Trigonal Rb2Mn3PdO6 from first principles

The starting structure is that of KPd2O3 (R-3m), with the Pd on one of its sites replaced by Mn, and K replaced by Rb.

VASP relaxed the atoms and the lattice in PBE+U, with PBE PAW potentials (O, Mn_pv, Rb_sv, Pd), a 520 eV cutoff, Gaussian smearing of 0.05 eV, U = 3.9 eV on Mn d and 4×4×4 k-points along the computed cell's own vectors. r2SCAN was run once at that geometry, with no U, from the same starting spins. The spins are collinear and spin–orbit coupling is left out, so no moment has an orbital part. An atom's moment is the part within a sphere round it, so the atoms' moments needn't add up to the cell's. In a test, such moments on V to Ni lay typically 0.2 to 0.4 μB from measured ordered moments. In a test, a search of spin orders like the one below ended with antiparallel spins for three in four known antiferromagnets, and with parallel ones for seven in eight ferromagnets.

Computing times, on virtual CPUs of a shared Intel Xeon server
Method | k-points | Work | Runs | Total CPU time
PBE+U (VASP) | 4×4×4 | 1 cell of 12 atoms, relaxed | 16 | 5.7 h
r2SCAN (VASP) | 4×4×4 | 1 cell of 12 atoms, fixed geometry | 1 | 58 min
A total includes any relaxation, mostly from another method's geometry, and further runs for band edges, spin states, other properties or references, whose cells and meshes can differ.

The relaxed crystal lies within 0.1 Å of the higher symmetry R-3m. In a test of crystals so near a higher symmetry, about one in twenty had stopped over 1 meV per atom short of its minimum. The PBE+U formation energy is against the pure elements, each relaxed by the same method but with no U on Mn. It includes the fitted corrections of Wang et al. (2021) that the Materials Project uses: −0.687 eV for each O and −1.668 eV for each Mn. In a test on known compounds, such values lay typically 0.05 eV per atom from measured enthalpies, and over 0.18 in one case of ten. It doesn't show whether the crystal is stable against other compounds.

The crystal is trigonal (R3m). Its 12-atom cell in fractional coordinates:
a, b, c = 7.361, 7.361, 7.361 Å; α, β, γ = 51.3°, 51.3°, 51.3°
O 0.4202 0.8566 0.8585
O 0.8573 0.8566 0.4213
O 0.8573 0.4195 0.8585
O 0.578 0.1404 0.1422
O 0.1411 0.1404 0.5792
O 0.1411 0.5774 0.1422
Mn 0.4989 0.0002 0.5
Mn 0.0008 0.4982 0.5
Mn 0.4989 0.4982 0.002
Rb 0.835 0.8343 0.8361
Rb 0.1633 0.1626 0.1645
Pd 0.9992 0.9985 0.0003

Spin moments in μB, in the same order of atoms:
PBE+U: 0.06 0.06 0.06 0.06 0.06 0.06 3.75 3.75 3.75 0.00 0.00 1.17
r2SCAN: 0.00 0.00 0.00 0.00 0.00 0.00 3.50 3.50 3.50 0.00 0.00 0.11

Net spin moment of the 12-atom cell: PBE+U gives 13.00 μB, r2SCAN gives 10.85 μB
Formation energy: PBE+U gives −1.525 eV/atom
Volume: PBE+U gives 18.68 Å³ per atom

In PBE+U the state given has parallel spins, and a gap at the computed k-points. Its spins started with sizes of 5 μB on Mn. The crystal was first relaxed from a start with parallel spins, and two other patterns of signs were then tried at that geometry. The first state was taken further. The nearest other had antiparallel spins that cancel, and lay within 1 meV per atom of Mn of it, above or below. So small a difference leaves the true order open. While the symmetry was kept, the lowest of these states had partly filled d levels and no gap. So it was relaxed again with no symmetry, which lets the d orbitals fill otherwise. That lowered it by 13 meV per atom, and gave the structure and values here. The orders weren't compared again. Any distortions of under 0.02 Å were then averaged out. The crystal started in the space group R-3m and ended in R3m. That change may belong to this one state at 0 K, and need not be seen in a sample. r2SCAN reached another spin state than PBE+U did.